Relaxed structures: AgTcO4

A uniaxial stress strained AgTcO4 along [001]. Positive strain is tensile. The atoms and the rest of the lattice relaxed, so that the only stress is the imposed one.

AgTcO4 (I41/a), relaxed in r2SCAN:
{"group": "I4_1/a", "origin": 2, "cell": {"a": 5.292, "c": 11.593}, "sites": [["Ag", "4b", 0, 0.25, 0.625], ["O", "16f", 0.136, 0.0169, 0.2085], ["Tc", "4a", 0, 0.25, 0.125]]}

AgTcO4 (I41/a), relaxed in r2SCAN+SOC:
{"group": "I4_1/a", "origin": 2, "cell": {"a": 5.29, "c": 11.589}, "sites": [["Ag", "4b", 0, 0.25, 0.625], ["O", "16f", 0.136, 0.0168, 0.2086], ["Tc", "4a", 0, 0.25, 0.125]]}

AgTcO4 (I41/a), +1% uniaxial strain along [001], relaxed in r2SCAN:
{"group": "I4_1/a", "origin": 2, "cell": {"a": 5.27, "c": 11.708}, "sites": [["Ag", "4b", 0, 0.25, 0.625], ["O", "16f", 0.1373, 0.0162, 0.2076], ["Tc", "4a", 0, 0.25, 0.125]]}

AgTcO4 (I41/a), +1% uniaxial strain along [001], relaxed in PBE:
{"group": "I4_1/a", "origin": 2, "cell": {"a": 5.465, "c": 11.73}, "sites": [["Ag", "4b", 0, 0.25, 0.625], ["O", "16f", 0.1248, 0.0197, 0.2087], ["Tc", "4a", 0, 0.25, 0.125]]}

AgTcO4 (I41/a), +1% uniaxial strain along [001], relaxed in r2SCAN+SOC:
{"group": "I4_1/a", "origin": 2, "cell": {"a": 5.268, "c": 11.705}, "sites": [["Ag", "4b", 0, 0.25, 0.625], ["O", "16f", 0.1373, 0.0161, 0.2076], ["Tc", "4a", 0, 0.25, 0.125]]}

AgTcO4 (I41/a), +2% uniaxial strain along [001], relaxed in r2SCAN:
{"group": "I4_1/a", "origin": 2, "cell": {"a": 5.249, "c": 11.824}, "sites": [["Ag", "4b", 0, 0.25, 0.625], ["O", "16f", 0.1386, 0.0156, 0.2067], ["Tc", "4a", 0, 0.25, 0.125]]}

AgTcO4 (I41/a), +2% uniaxial strain along [001], relaxed in PBE:
{"group": "I4_1/a", "origin": 2, "cell": {"a": 5.435, "c": 11.847}, "sites": [["Ag", "4b", 0, 0.25, 0.625], ["O", "16f", 0.1274, 0.0192, 0.2077], ["Tc", "4a", 0, 0.25, 0.125]]}

AgTcO4 (I41/a), +2% uniaxial strain along [001], relaxed in r2SCAN+SOC:
{"group": "I4_1/a", "origin": 2, "cell": {"a": 5.247, "c": 11.821}, "sites": [["Ag", "4b", 0, 0.25, 0.625], ["O", "16f", 0.1386, 0.0155, 0.2068], ["Tc", "4a", 0, 0.25, 0.125]]}

AgTcO4 (I41/a), +3% uniaxial strain along [001], relaxed in r2SCAN (doubtful):
{"group": "I4_1/a", "origin": 2, "cell": {"a": 5.23, "c": 11.94}, "sites": [["Ag", "4b", 0, 0.25, 0.625], ["O", "16f", 0.14, 0.0151, 0.2059], ["Tc", "4a", 0, 0.25, 0.125]]}

AgTcO4 (I41/a), +3% uniaxial strain along [001], relaxed in PBE:
{"group": "I4_1/a", "origin": 2, "cell": {"a": 5.408, "c": 11.963}, "sites": [["Ag", "4b", 0, 0.25, 0.625], ["O", "16f", 0.13, 0.0187, 0.2067], ["Tc", "4a", 0, 0.25, 0.125]]}

AgTcO4 (I41/a), +3% uniaxial strain along [001], relaxed in r2SCAN+SOC:
{"group": "I4_1/a", "origin": 2, "cell": {"a": 5.228, "c": 11.936}, "sites": [["Ag", "4b", 0, 0.25, 0.625], ["O", "16f", 0.14, 0.015, 0.2059], ["Tc", "4a", 0, 0.25, 0.125]]}

AgTcO4 (I41/a), +3% uniaxial strain along [001], other dimensions held, relaxed in r2SCAN:
{"group": "I4_1/a", "origin": 2, "cell": {"a": 5.292, "c": 11.94}, "sites": [["Ag", "4b", 0, 0.25, 0.625], ["O", "16f", 0.1363, 0.0169, 0.206], ["Tc", "4a", 0, 0.25, 0.125]]}

AgTcO4 (I41/a), +3% uniaxial strain along [001], other dimensions held, relaxed in PBE:
{"group": "I4_1/a", "origin": 2, "cell": {"a": 5.496, "c": 11.963}, "sites": [["Ag", "4b", 0, 0.25, 0.625], ["O", "16f", 0.1236, 0.0208, 0.2071], ["Tc", "4a", 0, 0.25, 0.125]]}

AgTcO4 (I41/a), +3% uniaxial strain along [001], other dimensions held, relaxed in r2SCAN+SOC:
{"group": "I4_1/a", "origin": 2, "cell": {"a": 5.29, "c": 11.936}, "sites": [["Ag", "4b", 0, 0.25, 0.625], ["O", "16f", 0.1364, 0.0169, 0.206], ["Tc", "4a", 0, 0.25, 0.125]]}
